Relaxed structures: In4P3Sb

One point defect at a time was put into In4P3Sb: In vacancy (site 2 of 4); In vacancy (site 3 of 4). The perfect cell has 32 atoms. Its lattice was held, and the atoms relaxed.

In4P3Sb (P1), relaxed in r2SCAN+D3(BJ):
32
Lattice="-7.0801 -6.4031 -0.0001 -5.789 2.1344 -7.2822 1.2912 -8.5374 -7.2821" pbc="T T T"
In -4.558 -6.403 -14.434
P -10.938 -10.672 -13.213
In -8.415 -10.671 -12.742
P -7.758 -8.538 -11.432
In -5.232 -8.537 -11.095
In -5.232 -4.268 -11.095
Sb -4.474 -10.672 -9.549
Sb -4.474 -6.403 -9.549
Sb -4.474 -2.134 -9.549
In -8.808 -8.537 -9.068
In -1.728 -6.403 -9.068
In -8.808 -4.269 -9.068
P -8.342 -10.672 -7.674
P -1.262 -8.538 -7.673
P -8.342 -6.403 -7.674
P -8.342 -2.135 -7.674
In -5.849 -10.672 -7.152
In -5.849 -6.403 -7.152
In -5.849 -2.134 -7.152
P -5.15 -8.538 -5.931
P -5.15 -4.269 -5.931
P -5.15 0 -5.931
In -2.626 -8.537 -5.46
In -9.706 -6.403 -5.46
In -2.626 -4.268 -5.46
P -9.049 -4.269 -4.15
P -1.969 -6.403 -4.15
P -1.969 -2.134 -4.15
In -6.523 -8.537 -3.813
In -6.523 -4.268 -3.813
Sb -5.765 -6.403 -2.267
In -3.019 -2.134 -1.786

A neutral In vacancy (site 2 of 4) in In4P3Sb (P1), 32-atom cell, relaxed in r2SCAN:
31
Lattice="-7.1124 -6.4345 0.0002 -5.815 2.1448 -7.3172 1.2974 -8.5794 -7.3174" pbc="T T T"
In -4.561 -6.402 -14.55
P -11.055 -10.762 -13.185
In -8.504 -10.694 -12.778
P -7.846 -8.526 -11.487
In -5.336 -7.907 -11.015
In -5.339 -4.914 -11.026
Sb -4.624 -10.404 -9.693
Sb -4.661 -2.447 -9.661
In -9.013 -8.596 -9.165
Sb -2.149 -6.445 -9.101
In -8.94 -4.292 -9.131
P -8.434 -10.799 -7.751
P -8.445 -6.456 -7.752
P -1.307 -8.509 -7.724
P -8.468 -2.12 -7.715
In -5.859 -6.448 -7.456
In -5.892 -10.813 -7.215
In -5.938 -2.094 -7.17
P -5.299 -8.59 -6.057
P -5.27 -4.322 -6.03
P -5.27 0.064 -5.886
In -2.795 -8.571 -5.489
In -9.816 -6.425 -5.495
In -2.725 -4.333 -5.494
P -2.039 -6.475 -4.171
P -2.054 -2.169 -4.195
P -9.166 -4.278 -4.077
In -6.619 -8.719 -3.872
In -6.587 -4.172 -3.826
Sb -5.877 -6.455 -2.369
In -3.166 -2.107 -1.821

A neutral In vacancy (site 2 of 4) in In4P3Sb (P1), 32-atom cell, relaxed in PBEsol:
31
Lattice="-7.0814 -6.3951 -0.0019 -5.7922 2.1321 -7.2861 1.2896 -8.5267 -7.2837" pbc="T T T"
In -4.556 -6.358 -14.475
P -11.014 -10.694 -13.108
In -8.47 -10.629 -12.721
P -7.8 -8.474 -11.433
In -5.303 -7.856 -10.941
In -5.311 -4.885 -10.949
Sb -4.607 -10.348 -9.654
Sb -4.646 -2.42 -9.617
In -8.974 -8.541 -9.127
Sb -2.183 -6.407 -9.068
In -8.898 -4.266 -9.095
P -8.41 -10.73 -7.723
P -1.312 -8.458 -7.688
P -8.398 -6.416 -7.722
P -8.433 -2.109 -7.681
In -5.814 -6.409 -7.464
In -5.877 -10.754 -7.185
In -5.915 -2.076 -7.13
P -5.273 -8.533 -6.049
P -5.249 -4.304 -6.017
P -5.251 0.067 -5.847
In -2.781 -8.523 -5.465
In -9.772 -6.38 -5.478
In -2.714 -4.305 -5.474
P -2.02 -6.436 -4.151
P -2.049 -2.153 -4.178
P -9.137 -4.252 -4.06
In -6.593 -8.658 -3.873
In -6.568 -4.156 -3.823
Sb -5.851 -6.417 -2.353
In -3.151 -2.095 -1.811

A neutral In vacancy (site 2 of 4) in In4P3Sb (P1), 32-atom cell, relaxed in r2SCAN+D3(BJ):
31
Lattice="-7.0801 -6.4031 -0.0001 -5.789 2.1344 -7.2822 1.2912 -8.5374 -7.2821" pbc="T T T"
In -4.543 -6.369 -14.475
P -11.007 -10.709 -13.11
In -8.465 -10.642 -12.714
P -7.805 -8.484 -11.43
In -5.314 -4.891 -10.954
In -5.309 -7.863 -10.938
Sb -4.602 -10.357 -9.647
Sb -4.642 -2.43 -9.613
In -8.972 -8.553 -9.12
Sb -2.156 -6.415 -9.061
In -8.897 -4.271 -9.087
P -8.399 -10.748 -7.718
P -1.304 -8.466 -7.687
P -8.403 -6.425 -7.715
P -8.43 -2.11 -7.676
In -5.818 -6.418 -7.46
In -5.867 -10.765 -7.18
In -5.911 -2.079 -7.128
P -5.275 -8.543 -6.042
P -5.248 -4.309 -6.013
P -5.248 0.067 -5.846
In -2.784 -8.531 -5.464
In -9.77 -6.392 -5.47
In -2.715 -4.312 -5.471
P -2.026 -6.443 -4.151
P -2.047 -2.159 -4.176
P -9.128 -4.258 -4.055
In -6.589 -8.674 -3.862
In -6.558 -4.155 -3.815
Sb -5.85 -6.424 -2.356
In -3.149 -2.098 -1.811

A neutral In vacancy (site 3 of 4) in In4P3Sb (P1), 32-atom cell, relaxed in r2SCAN:
31
Lattice="-7.1124 -6.4345 0.0002 -5.815 2.1448 -7.3172 1.2974 -8.5794 -7.3174" pbc="T T T"
P -11.002 -10.743 -13.236
In -8.441 -10.843 -12.737
P -7.818 -8.622 -11.484
In -5.281 -8.792 -11.193
In -5.261 -4.304 -11.093
Sb -4.545 -11.327 -9.775
Sb -4.522 -6.573 -9.572
Sb -4.51 -2.01 -9.587
In -1.719 -6.448 -9.196
In -8.84 -8.555 -9.086
In -8.919 -4.224 -9.096
P -1.302 -8.605 -7.755
P -8.366 -10.74 -7.745
P -8.402 -6.386 -7.707
P -8.332 -2.154 -7.648
In 1.235 -8.547 -7.261
In -5.832 -10.779 -7.25
In -5.88 -6.316 -7.105
In -5.827 -2.232 -7.095
P -5.167 -8.571 -6.01
P -5.163 0.013 -5.999
P -5.178 -4.285 -5.724
In -2.608 -8.578 -5.489
In -2.623 -4.28 -5.514
In -9.737 -6.326 -5.423
P -1.978 -6.426 -4.151
P -1.994 -2.104 -4.167
P -8.886 -4.295 -4.112
In -6.575 -8.362 -3.873
Sb -5.856 -5.836 -2.451
In -3.085 -2.221 -1.782

A neutral In vacancy (site 3 of 4) in In4P3Sb (P1), 32-atom cell, relaxed in PBEsol:
31
Lattice="-7.0814 -6.3951 -0.0019 -5.7922 2.1321 -7.2861 1.2896 -8.5267 -7.2837" pbc="T T T"
P -10.943 -10.685 -13.198
In -8.395 -10.786 -12.675
P -7.791 -8.566 -11.433
In -5.26 -8.706 -11.147
In -5.237 -4.283 -11.062
Sb -4.548 -11.252 -9.783
Sb -4.5 -6.517 -9.506
Sb -4.494 -2.017 -9.521
In -1.699 -6.407 -9.162
In -8.908 -4.196 -9.066
In -8.797 -8.505 -9.041
P -8.336 -10.678 -7.703
P -1.297 -8.552 -7.724
P -8.373 -6.34 -7.673
P -8.306 -2.139 -7.618
In 1.241 -8.501 -7.267
In -5.801 -10.714 -7.24
In -5.865 -6.258 -7.048
In -5.812 -2.233 -7.033
P -5.146 -8.519 -5.993
P -5.131 0.021 -5.977
P -5.196 -4.258 -5.594
In -2.599 -8.523 -5.469
In -2.63 -4.255 -5.485
In -9.684 -6.28 -5.393
P -1.971 -6.387 -4.132
P -8.774 -4.271 -4.08
P -1.991 -2.095 -4.146
In -6.549 -8.346 -3.859
Sb -5.851 -5.787 -2.515
In -3.094 -2.203 -1.78

A neutral In vacancy (site 3 of 4) in In4P3Sb (P1), 32-atom cell, relaxed in r2SCAN+D3(BJ):
31
Lattice="-7.0801 -6.4031 -0.0001 -5.789 2.1344 -7.2822 1.2912 -8.5374 -7.2821" pbc="T T T"
P -10.949 -10.693 -13.176
In -8.401 -10.794 -12.675
P -7.786 -8.58 -11.43
In -5.258 -8.749 -11.139
In -5.236 -4.284 -11.039
Sb -4.53 -11.273 -9.74
Sb -4.5 -6.542 -9.522
Sb -4.491 -2.001 -9.537
In -1.705 -6.416 -9.156
In -8.885 -4.204 -9.055
In -8.798 -8.514 -9.042
P -8.33 -10.689 -7.707
P -1.298 -8.563 -7.719
P -8.366 -6.353 -7.671
P -8.296 -2.143 -7.613
In -5.803 -10.725 -7.219
In 1.231 -8.509 -7.234
In -5.855 -6.279 -7.066
In -5.801 -2.225 -7.053
P -5.144 -8.529 -5.983
P -5.136 0.015 -5.97
P -5.167 -4.264 -5.668
In -2.597 -8.536 -5.463
In -2.616 -4.259 -5.487
In -9.689 -6.29 -5.395
P -1.97 -6.395 -4.131
P -8.82 -4.273 -4.091
P -1.988 -2.094 -4.147
In -6.547 -8.322 -3.853
Sb -5.835 -5.803 -2.454
In -3.076 -2.208 -1.776
